Relaxed structures: Ta2W2MoRu5

One point defect at a time was put into Ta2W2MoRu5: Ru vacancy (next to 2 Mo, 5 Ru, 2 Ta and 4 W); Mo-on-Ru antisite (next to 6 Ru, 4 Ta and 4 W); Ta vacancy. The perfect cell has 30 atoms. Its lattice was held, and the atoms relaxed.

Ta2W2MoRu5 (P2/m), relaxed in r2SCAN:
{"group": "P2/m", "cell": {"a": 6.916, "b": 2.968, "c": 7.462, "beta": 97.14}, "sites": [["Mo", "1f", 0, 0.5, 0.5], ["Ru", "1d", 0.5, 0, 0], ["Ru", "2m", 0.0833, 0, 0.8225], ["Ru", "2m", 0.3272, 0, 0.3856], ["Ta", "2n", 0.2187, 0.5, 0.1075], ["W", "2n", 0.3504, 0.5, 0.6856]]}

Ta2W2MoRu5 (P2/m), relaxed in PBEsol:
{"group": "P2/m", "cell": {"a": 6.873, "b": 2.944, "c": 7.467, "beta": 97.67}, "sites": [["Mo", "1f", 0, 0.5, 0.5], ["Ru", "1d", 0.5, 0, 0], ["Ru", "2m", 0.0835, 0, 0.8225], ["Ru", "2m", 0.3244, 0, 0.3913], ["Ta", "2n", 0.22, 0.5, 0.1099], ["W", "2n", 0.3526, 0.5, 0.689]]}

A neutral Ru vacancy (next to 2 Mo, 5 Ru, 2 Ta and 4 W) in Ta2W2MoRu5 (P2/m), 30-atom cell, relaxed in r2SCAN:
29
Lattice="-6.9153 0 0.1166 0.8028 0 -7.4188 0 -8.9028 0" pbc="T T T"
Ru -2.658 -5.954 -7.34
Ru -2.658 -2.949 -7.34
Ta -4.722 -7.425 -6.516
Ta -4.701 -4.451 -6.535
Ta -4.722 -1.477 -6.516
Ru 0.061 -5.963 -6.116
Ru 0.061 -2.94 -6.116
Ru 0.036 0 -6.146
W -1.871 -4.451 -5.061
W -1.877 -7.474 -4.916
W -1.877 -1.429 -4.916
Ru -4.17 -5.924 -4.475
Ru -4.17 -2.978 -4.475
Ru -4.073 0 -4.5
Mo 0.393 -4.451 -3.735
Mo -6.494 -7.464 -3.57
Mo -6.494 -1.438 -3.57
Ru -1.948 -5.898 -2.814
Ru -1.948 -3.005 -2.814
W -4.259 -4.451 -2.258
W -4.186 -7.483 -2.24
W -4.186 -1.42 -2.24
Ru -6.188 -5.946 -1.227
Ru -6.188 -2.956 -1.227
Ru -6.2 0 -1.19
Ta -1.445 -7.462 -0.892
Ta -1.445 -1.44 -0.892
Ta -1.431 -4.451 -0.734
Ru -3.447 0 0.05

A neutral Ru vacancy (next to 2 Mo, 5 Ru, 2 Ta and 4 W) in Ta2W2MoRu5 (P2/m), 30-atom cell, relaxed in PBEsol:
29
Lattice="-6.871 0 0.1509 0.8344 0 -7.4207 0 -8.8321 0" pbc="T T T"
Ru -2.622 -5.914 -7.288
Ru -2.622 -2.918 -7.288
Ta -4.667 -7.371 -6.471
Ta -4.653 -4.416 -6.494
Ta -4.667 -1.461 -6.471
Ru 0.046 0 -6.161
Ru 0.084 -5.921 -6.123
Ru 0.084 -2.912 -6.123
W -1.831 -4.416 -5.077
W -1.843 -7.407 -4.931
W -1.843 -1.425 -4.931
Ru -4.121 -5.878 -4.421
Ru -4.121 -2.954 -4.421
Ru -4.01 0 -4.44
Mo -6.43 -4.416 -3.586
Mo -6.422 -7.406 -3.541
Mo -6.422 -1.426 -3.541
Ru -1.876 -5.845 -2.859
Ru -1.876 -2.988 -2.859
W -4.151 -7.386 -2.197
W -4.193 -4.416 -2.194
W -4.151 -1.446 -2.197
Ru -6.144 -5.897 -1.197
Ru -6.144 -2.935 -1.197
Ru -6.151 0 -1.164
Ta -1.448 -7.4 -0.921
Ta -1.448 -1.432 -0.921
Ta -1.448 -4.416 -0.743
Ru -3.439 0 0.071

A neutral Mo-on-Ru antisite (next to 6 Ru, 4 Ta and 4 W) in Ta2W2MoRu5 (P2/m), 30-atom cell, relaxed in r2SCAN:
{"group": "P2/m", "cell": {"a": 6.916, "b": 8.903, "c": 7.462, "beta": 97.14}, "sites": [["Mo", "1d", 0.5, 0, 0], ["Mo", "1f", 0, 0.5, 0.5], ["Mo", "2k", 0, "1/6", 0.5], ["Ru", "2j", 0.5, 0.3364, 0], ["Ru", "2m", 0.0779, 0, 0.8194], ["Ru", "2m", 0.3265, 0, 0.3839], ["Ru", "4o", 0.0834, 0.3343, 0.8203], ["Ru", "4o", 0.3274, 0.3337, 0.3843], ["Ta", "2n", 0.2175, 0.5, 0.1076], ["Ta", "4o", 0.2181, 0.167, 0.1047], ["W", "2n", 0.3513, 0.5, 0.6846], ["W", "4o", 0.3518, 0.1636, 0.6868]]}

A neutral Mo-on-Ru antisite (next to 6 Ru, 4 Ta and 4 W) in Ta2W2MoRu5 (P2/m), 30-atom cell, relaxed in PBEsol:
{"group": "P2/m", "cell": {"a": 6.873, "b": 8.832, "c": 7.467, "beta": 97.67}, "sites": [["Mo", "1d", 0.5, 0, 0], ["Mo", "1f", 0, 0.5, 0.5], ["Mo", "2k", 0, 0.1665, 0.5], ["Ru", "2j", 0.5, 0.3366, 0], ["Ru", "2m", 0.0778, 0, 0.819], ["Ru", "2m", 0.326, 0, 0.3861], ["Ru", "4o", 0.0832, 0.3344, 0.8198], ["Ru", "4o", 0.3256, 0.3334, 0.3882], ["Ta", "2n", 0.2188, 0.5, 0.1089], ["Ta", "4o", 0.219, 0.1672, 0.1053], ["W", "2n", 0.3529, 0.5, 0.6868], ["W", "4o", 0.3524, 0.1645, 0.6885]]}

A neutral Ta vacancy in Ta2W2MoRu5 (P2/m), 30-atom cell, relaxed in r2SCAN:
29
Lattice="-6.9153 0 0.1166 0.8028 0 -7.4188 0 -8.9028 0" pbc="T T T"
Ru -2.671 -2.968 -7.333
Ta -4.685 -4.567 -6.576
Ta -4.685 -1.368 -6.576
Ru 0.106 -2.968 -6.073
Ru 0.113 -8.879 -6.025
Ru 0.113 -5.959 -6.025
W -1.962 -7.419 -5.075
W -1.895 -4.502 -5.056
W -1.895 -1.433 -5.056
Ru -4.177 -2.968 -4.555
Ru -4.216 -8.849 -4.499
Ru -4.216 -5.989 -4.499
Mo 0.383 -7.419 -3.725
Mo 0.379 -4.413 -3.684
Mo 0.379 -1.522 -3.684
Ru -1.941 -8.894 -2.787
Ru -1.941 -5.944 -2.787
Ru -1.966 -2.968 -2.782
W -4.218 -4.475 -2.327
W -4.218 -1.46 -2.327
W -4.23 -7.419 -2.249
Ru -6.171 -8.899 -1.265
Ru -6.171 -5.939 -1.265
Ru -6.177 -2.968 -1.22
Ta -1.325 -7.419 -0.692
Ta -1.432 -4.471 -0.701
Ta -1.432 -1.464 -0.701
Ru -3.441 -8.858 0.027
Ru -3.441 -5.98 0.027

A neutral Ta vacancy in Ta2W2MoRu5 (P2/m), 30-atom cell, relaxed in PBEsol:
29
Lattice="-6.871 0 0.1509 0.8344 0 -7.4207 0 -8.8321 0" pbc="T T T"
Ru -2.62 -2.944 -7.316
Ta -4.619 -4.533 -6.542
Ta -4.619 -1.355 -6.542
Ru 0.138 -2.944 -6.066
Ru 0.145 -8.803 -6.02
Ru 0.145 -5.917 -6.02
W -1.928 -7.36 -5.078
W -1.861 -4.468 -5.059
W -1.861 -1.42 -5.059
Ru -4.178 -8.772 -4.463
Ru -4.178 -5.948 -4.463
Ru -4.141 -2.944 -4.51
Mo 0.397 -7.36 -3.72
Mo 0.393 -4.391 -3.684
Mo 0.393 -1.497 -3.684
Ru -1.903 -8.824 -2.798
Ru -1.903 -5.896 -2.798
Ru -1.924 -2.944 -2.797
W -4.173 -4.441 -2.292
W -4.173 -1.447 -2.292
W -4.186 -7.36 -2.22
Ru -6.122 -8.827 -1.232
Ru -6.122 -5.894 -1.232
Ru -6.129 -2.944 -1.191
Ta -1.318 -7.36 -0.693
Ta -1.422 -4.434 -0.698
Ta -1.422 -1.454 -0.698
Ru -3.425 -8.784 0.045
Ru -3.425 -5.936 0.045
